Relaxed structures: La2RuMnO6

In La2RuMnO6, every La atom was replaced by Y or Gd. Each began in the structure of La2RuMnO6, and the atoms and the lattice relaxed within its symmetry.

Gd2RuMnO6 (Fm-3m), held on the lattice of La2RuMnO6, spin-polarized, relaxed in LDA:
{"group": "Fm-3m", "cell": {"a": 7.666}, "sites": [["Gd", "8c", 0.25, 0.25, 0.25], ["Mn", "4b", 0, 0, 0.5], ["O", "24e", 0, 0, 0.2566], ["Ru", "4a", 0, 0, 0]]}
